Orthorhombic TaMoRuRh5 from first principles

TaMoRuRh5 was derived from TaMoRuCo5 (Pmm2; itself made from TaCo3 by substitution) by replacing Co by Rh.

VASP relaxed the cell in r2SCAN, with PBE PAW potentials (Mo_sv, Ru_pv, Rh_pv, Ta_pv), a 450 eV cutoff, Gaussian smearing of 0.1 eV. That geometry also served for BLYP (VASP). A copy was also relaxed with the machine-learned potential SevenNet-0.

Computing times, on virtual CPUs of a shared Intel Xeon server
Method | k-points | One run
r2SCAN (VASP) | 10×10×5 | not given
r2SCAN (GPAW) | 10×10×5 | 10 min on 8 CPUs
BLYP (VASP) | 10×10×5 | not given
r2SCAN-L (VASP) | 10×10×5 | not given
SevenNet-0 | n/a | under 1 s on 1 CPU
One run is the wall time to compute the 8-atom cell from scratch, at fixed geometry with those k-points, plus any analysis of its bands, orbitals and charges, which differs between methods.

The density of states is a broadened average over interpolated bands, and can be 20% or more from the value at the Fermi level itself.

data_TaMoRuRh5
_symmetry_space_group_name_H-M 'Pmm2'
_symmetry_Int_Tables_number 25
_cell_length_a 3.834
_cell_length_b 3.881
_cell_length_c 7.68
_cell_angle_alpha 90
_cell_angle_beta 90
_cell_angle_gamma 90
loop_
_atom_site_label
_atom_site_fract_x
_atom_site_fract_y
_atom_site_fract_z
Rh1 0 0.5 0.7465
Rh2 0.5 0 0.7474
Rh3 0.5 0.5 0.0006
Rh4 0 0.5 0.2549
Rh5 0.5 0.5 0.4995
Mo1 0 0 0.4939
Ru1 0.5 0 0.2582
Ta1 0 0 0.999

Formation energy (eV/atom): r2SCAN gives −0.390, SevenNet-0 gives −0.384
Volume per atom (Å³): r2SCAN gives 14.28, SevenNet-0 gives 14.76
Bulk modulus (GPa): SevenNet-0 gives 245
Density of states at E_F (states/eV per atom): r2SCAN gives 0.51, BLYP gives 0.59

It has no band gap in r2SCAN, and the states at the Fermi level are mainly Rh d.

At 0 K, SevenNet-0 finds no imaginary vibration in a supercell of 32 atoms.